Relaxed structures: Hf2TaSe3Te3

Biaxial strain was applied to Hf2TaSe3Te3 in the (0001) plane. Positive strain is tensile. The atoms and the rest of the lattice relaxed, so that the only stress is the imposed one.

Hf2TaSe3Te3 (P3m1), relaxed in HSE06+D3(BJ) (our DFT code):
{"group": "P3m1", "cell": {"a": 3.676, "c": 18.781}, "sites": [["Hf", "1a", 0, 0, 0.0007], ["Hf", "1a", 0, 0, 0.6643], ["Se", "1b", "1/3", "2/3", 0.7486], ["Se", "1c", "2/3", "1/3", 0.2493], ["Se", "1c", "2/3", "1/3", 0.5797], ["Ta", "1a", 0, 0, 0.3298], ["Te", "1b", "1/3", "2/3", 0.0997], ["Te", "1b", "1/3", "2/3", 0.426], ["Te", "1c", "2/3", "1/3", 0.9019]]}

Hf2TaSe3Te3 (P3m1), relaxed in optB88-vdW (CP2K):
{"group": "P3m1", "cell": {"a": 3.799, "c": 19.811}, "sites": [["Hf", "1a", 0, 0, 0], ["Hf", "1a", 0, 0, 0.6646], ["Se", "1b", "1/3", "2/3", 0.7438], ["Se", "1c", "2/3", "1/3", 0.2544], ["Se", "1c", "2/3", "1/3", 0.5852], ["Ta", "1a", 0, 0, 0.33], ["Te", "1b", "1/3", "2/3", 0.0937], ["Te", "1b", "1/3", "2/3", 0.4217], ["Te", "1c", "2/3", "1/3", 0.9066]]}

Hf2TaSe3Te3 (P3m1), -1.5% biaxial strain in the (0001) plane, relaxed in r2SCAN+D3(BJ) (our DFT code):
{"group": "P3m1", "cell": {"a": 3.698, "c": 19.744}, "sites": [["Hf", "1a", 0, 0, 0.0003], ["Hf", "1a", 0, 0, 0.6648], ["Se", "1b", "1/3", "2/3", 0.7449], ["Se", "1c", "2/3", "1/3", 0.2531], ["Se", "1c", "2/3", "1/3", 0.5846], ["Ta", "1a", 0, 0, 0.3295], ["Te", "1b", "1/3", "2/3", 0.0949], ["Te", "1b", "1/3", "2/3", 0.4218], ["Te", "1c", "2/3", "1/3", 0.906]]}

Hf2TaSe3Te3 (P3m1), -1.5% biaxial strain in the (0001) plane, relaxed in rVV10 (our DFT code):
{"group": "P3m1", "cell": {"a": 3.744, "c": 19.808}, "sites": [["Hf", "1a", 0, 0, 0.6647], ["Hf", "1a", 0, 0, 0.9999], ["Se", "1b", "1/3", "2/3", 0.7461], ["Se", "1c", "2/3", "1/3", 0.2521], ["Se", "1c", "2/3", "1/3", 0.5832], ["Ta", "1a", 0, 0, 0.3299], ["Te", "1b", "1/3", "2/3", 0.0959], ["Te", "1b", "1/3", "2/3", 0.4238], ["Te", "1c", "2/3", "1/3", 0.9043]]}

Hf2TaSe3Te3 (P3m1), -1.5% biaxial strain in the (0001) plane, relaxed in HSE06+D3(BJ) (our DFT code):
{"group": "P3m1", "cell": {"a": 3.621, "c": 18.898}, "sites": [["Hf", "1a", 0, 0, 0.0006], ["Hf", "1a", 0, 0, 0.6646], ["Se", "1b", "1/3", "2/3", 0.7496], ["Se", "1c", "2/3", "1/3", 0.2484], ["Se", "1c", "2/3", "1/3", 0.5793], ["Ta", "1a", 0, 0, 0.3296], ["Te", "1b", "1/3", "2/3", 0.1001], ["Te", "1b", "1/3", "2/3", 0.4265], ["Te", "1c", "2/3", "1/3", 0.9013]]}

Hf2TaSe3Te3 (P3m1), -1.5% biaxial strain in the (0001) plane, relaxed in optB88-vdW (CP2K):
{"group": "P3m1", "cell": {"a": 3.742, "c": 19.976}, "sites": [["Hf", "1a", 0, 0, 0.6647], ["Hf", "1a", 0, 0, 0], ["Se", "1b", "1/3", "2/3", 0.7444], ["Se", "1c", "2/3", "1/3", 0.2538], ["Se", "1c", "2/3", "1/3", 0.5847], ["Ta", "1a", 0, 0, 0.33], ["Te", "1b", "1/3", "2/3", 0.094], ["Te", "1b", "1/3", "2/3", 0.4222], ["Te", "1c", "2/3", "1/3", 0.9062]]}

Hf2TaSe3Te3 (P3m1), -3% biaxial strain in the (0001) plane, relaxed in r2SCAN+D3(BJ) (our DFT code):
{"group": "P3m1", "cell": {"a": 3.642, "c": 19.882}, "sites": [["Hf", "1a", 0, 0, 0.0001], ["Hf", "1a", 0, 0, 0.6651], ["Se", "1b", "1/3", "2/3", 0.7458], ["Se", "1c", "2/3", "1/3", 0.2524], ["Se", "1c", "2/3", "1/3", 0.5842], ["Ta", "1a", 0, 0, 0.3296], ["Te", "1b", "1/3", "2/3", 0.0952], ["Te", "1b", "1/3", "2/3", 0.4225], ["Te", "1c", "2/3", "1/3", 0.9052]]}

Hf2TaSe3Te3 (P3m1), -3% biaxial strain in the (0001) plane, relaxed in rVV10 (our DFT code):
{"group": "P3m1", "cell": {"a": 3.687, "c": 19.982}, "sites": [["Hf", "1a", 0, 0, 0.6648], ["Hf", "1a", 0, 0, 0.9997], ["Se", "1b", "1/3", "2/3", 0.7467], ["Se", "1c", "2/3", "1/3", 0.2516], ["Se", "1c", "2/3", "1/3", 0.5828], ["Ta", "1a", 0, 0, 0.3301], ["Te", "1b", "1/3", "2/3", 0.0962], ["Te", "1b", "1/3", "2/3", 0.4244], ["Te", "1c", "2/3", "1/3", 0.9035]]}

Hf2TaSe3Te3 (P3m1), -3% biaxial strain in the (0001) plane, relaxed in HSE06+D3(BJ) (our DFT code):
{"group": "P3m1", "cell": {"a": 3.566, "c": 19.017}, "sites": [["Hf", "1a", 0, 0, 0.0005], ["Hf", "1a", 0, 0, 0.6645], ["Se", "1b", "1/3", "2/3", 0.7503], ["Se", "1c", "2/3", "1/3", 0.2478], ["Se", "1c", "2/3", "1/3", 0.5787], ["Ta", "1a", 0, 0, 0.3298], ["Te", "1b", "1/3", "2/3", 0.1007], ["Te", "1b", "1/3", "2/3", 0.4273], ["Te", "1c", "2/3", "1/3", 0.9004]]}

Hf2TaSe3Te3 (P3m1), -3% biaxial strain in the (0001) plane, relaxed in optB88-vdW (CP2K):
{"group": "P3m1", "cell": {"a": 3.685, "c": 20.151}, "sites": [["Hf", "1a", 0, 0, 0.0001], ["Hf", "1a", 0, 0, 0.6647], ["Se", "1b", "1/3", "2/3", 0.7449], ["Se", "1c", "2/3", "1/3", 0.253], ["Se", "1c", "2/3", "1/3", 0.5844], ["Ta", "1a", 0, 0, 0.3299], ["Te", "1b", "1/3", "2/3", 0.0945], ["Te", "1b", "1/3", "2/3", 0.4225], ["Te", "1c", "2/3", "1/3", 0.9059]]}

Hf2TaSe3Te3 (P3m1), -4.5% biaxial strain in the (0001) plane, relaxed in r2SCAN+D3(BJ) (our DFT code):
{"group": "P3m1", "cell": {"a": 3.585, "c": 20.026}, "sites": [["Hf", "1a", 0, 0, 0.665], ["Hf", "1a", 0, 0, 0.9999], ["Se", "1b", "1/3", "2/3", 0.7464], ["Se", "1c", "2/3", "1/3", 0.2519], ["Se", "1c", "2/3", "1/3", 0.5836], ["Ta", "1a", 0, 0, 0.3299], ["Te", "1b", "1/3", "2/3", 0.0958], ["Te", "1b", "1/3", "2/3", 0.4232], ["Te", "1c", "2/3", "1/3", 0.9043]]}

Hf2TaSe3Te3 (P3m1), -4.5% biaxial strain in the (0001) plane, relaxed in rVV10 (our DFT code):
{"group": "P3m1", "cell": {"a": 3.63, "c": 20.16}, "sites": [["Hf", "1a", 0, 0, 0.6648], ["Hf", "1a", 0, 0, 0.9995], ["Se", "1b", "1/3", "2/3", 0.7472], ["Se", "1c", "2/3", "1/3", 0.2513], ["Se", "1c", "2/3", "1/3", 0.5824], ["Ta", "1a", 0, 0, 0.3305], ["Te", "1b", "1/3", "2/3", 0.0968], ["Te", "1b", "1/3", "2/3", 0.4251], ["Te", "1c", "2/3", "1/3", 0.9026]]}

Hf2TaSe3Te3 (P3m1), -4.5% biaxial strain in the (0001) plane, relaxed in HSE06+D3(BJ) (our DFT code):
{"group": "P3m1", "cell": {"a": 3.511, "c": 19.143}, "sites": [["Hf", "1a", 0, 0, 0.0001], ["Hf", "1a", 0, 0, 0.6645], ["Se", "1b", "1/3", "2/3", 0.7509], ["Se", "1c", "2/3", "1/3", 0.2475], ["Se", "1c", "2/3", "1/3", 0.5781], ["Ta", "1a", 0, 0, 0.3302], ["Te", "1b", "1/3", "2/3", 0.1013], ["Te", "1b", "1/3", "2/3", 0.4282], ["Te", "1c", "2/3", "1/3", 0.8991]]}

Hf2TaSe3Te3 (P3m1), -4.5% biaxial strain in the (0001) plane, relaxed in optB88-vdW (CP2K):
{"group": "P3m1", "cell": {"a": 3.628, "c": 20.326}, "sites": [["Hf", "1a", 0, 0, 0.6656], ["Hf", "1a", 0, 0, 0.9988], ["Se", "1b", "1/3", "2/3", 0.7462], ["Se", "1c", "2/3", "1/3", 0.2528], ["Se", "1c", "2/3", "1/3", 0.5848], ["Ta", "1a", 0, 0, 0.3304], ["Te", "1b", "1/3", "2/3", 0.0939], ["Te", "1b", "1/3", "2/3", 0.4234], ["Te", "1c", "2/3", "1/3", 0.9041]]}

Hf2TaSe3Te3 (P3m1), -4.5% biaxial strain in the (0001) plane, other dimensions held, relaxed in r2SCAN+D3(BJ) (our DFT code):
{"group": "P3m1", "cell": {"a": 3.585, "c": 19.61}, "sites": [["Hf", "1a", 0, 0, 0.6648], ["Hf", "1a", 0, 0, 0.9998], ["Se", "1b", "1/3", "2/3", 0.7477], ["Se", "1c", "2/3", "1/3", 0.2507], ["Se", "1c", "2/3", "1/3", 0.5819], ["Ta", "1a", 0, 0, 0.3301], ["Te", "1b", "1/3", "2/3", 0.0973], ["Te", "1b", "1/3", "2/3", 0.4251], ["Te", "1c", "2/3", "1/3", 0.9026]]}

Hf2TaSe3Te3 (P3m1), -4.5% biaxial strain in the (0001) plane, other dimensions held, relaxed in rVV10 (our DFT code):
{"group": "P3m1", "cell": {"a": 3.63, "c": 19.64}, "sites": [["Hf", "1a", 0, 0, 0.6646], ["Hf", "1a", 0, 0, 0.9995], ["Se", "1b", "1/3", "2/3", 0.7488], ["Se", "1c", "2/3", "1/3", 0.2497], ["Se", "1c", "2/3", "1/3", 0.5803], ["Ta", "1a", 0, 0, 0.3306], ["Te", "1b", "1/3", "2/3", 0.0987], ["Te", "1b", "1/3", "2/3", 0.4272], ["Te", "1c", "2/3", "1/3", 0.9006]]}

Hf2TaSe3Te3 (P3m1), -4.5% biaxial strain in the (0001) plane, other dimensions held, relaxed in HSE06+D3(BJ) (our DFT code):
{"group": "P3m1", "cell": {"a": 3.511, "c": 18.794}, "sites": [["Hf", "1a", 0, 0, 0], ["Hf", "1a", 0, 0, 0.6644], ["Se", "1b", "1/3", "2/3", 0.7521], ["Se", "1c", "2/3", "1/3", 0.2465], ["Se", "1c", "2/3", "1/3", 0.5767], ["Ta", "1a", 0, 0, 0.3304], ["Te", "1b", "1/3", "2/3", 0.1025], ["Te", "1b", "1/3", "2/3", 0.4297], ["Te", "1c", "2/3", "1/3", 0.8977]]}

Hf2TaSe3Te3 (P3m1), -4.5% biaxial strain in the (0001) plane, other dimensions held, relaxed in optB88-vdW (CP2K):
{"group": "P3m1", "cell": {"a": 3.628, "c": 19.813}, "sites": [["Hf", "1a", 0, 0, 0.6646], ["Hf", "1a", 0, 0, 0.9998], ["Se", "1b", "1/3", "2/3", 0.7471], ["Se", "1c", "2/3", "1/3", 0.2511], ["Se", "1c", "2/3", "1/3", 0.5821], ["Ta", "1a", 0, 0, 0.3303], ["Te", "1b", "1/3", "2/3", 0.0967], ["Te", "1b", "1/3", "2/3", 0.4252], ["Te", "1c", "2/3", "1/3", 0.903]]}
